Relaxed structures: SrInAl2Sb

Films of SrInAl2Sb with (11-20) faces were cut to different thicknesses. Each has the bulk's composition, and bare surfaces. Indices refer to the conventional cell of the ordered crystal (P3m1). The in-plane lattice was held at the bulk's, and all atoms relaxed.

The (11-20) surface of SrInAl2Sb (P3m1), 4.5 Å film, relaxed in PBEsol (Quantum ESPRESSO):
10
Lattice="7.7994 0 0 0 7.8192 0 0 0 15.2601" pbc="T T F"
In 5.745 1.233 6.022
Sb 2.025 6.519 6.432
Al 3.134 1.125 6.781
Sr 7.687 4.015 6.774
Al 4.806 6.656 7.073
Al 4.806 2.746 8.187
Sr 7.687 0.105 8.486
Al 3.134 5.035 8.479
Sb 2.025 2.609 8.828
In 5.745 5.143 9.238

The (11-20) surface of SrInAl2Sb (P3m1), 6.8 Å film, relaxed in PBEsol (Quantum ESPRESSO):
15
Lattice="7.7994 0 0 0 7.8192 0 0 0 17.5202" pbc="T T F"
In 5.769 1.412 6.075
Sr 0.138 3.959 6.416
Sb 2.132 6.577 6.412
Al 3.044 1.37 6.493
Al 4.751 6.87 7.259
Al 4.778 1.788 8.76
Sb 1.999 2.692 8.76
In 5.629 4.594 8.76
Al 2.78 5.371 8.76
Sr 7.744 7.732 8.76
Al 4.751 6.87 10.261
Al 3.044 1.37 11.027
Sr 0.138 3.959 11.104
Sb 2.132 6.577 11.108
In 5.769 1.412 11.446

The (11-20) surface of SrInAl2Sb (P3m1), 9.0 Å film, relaxed in PBEsol (Quantum ESPRESSO):
20
Lattice="7.7994 0 0 0 7.8192 0 0 0 19.7802" pbc="T T F"
Sr 0.594 3.749 6.324
Sb 2.306 6.51 6.428
Al 2.862 1.375 6.658
In 5.593 1.947 6.694
Al 4.565 7.301 7.77
In 5.829 4.728 8.242
Al 3.027 4.932 8.611
Sr 7.665 7.656 8.571
Sb 1.86 2.425 9.042
Al 4.696 2.382 9.373
Al 4.696 6.291 10.407
Sb 1.86 6.335 10.738
Al 3.027 1.022 11.169
Sr 7.665 3.747 11.209
In 5.829 0.819 11.538
Al 4.565 3.392 12.01
Al 2.862 5.285 13.122
In 5.593 5.857 13.087
Sb 2.306 2.601 13.352
Sr 0.594 7.659 13.456
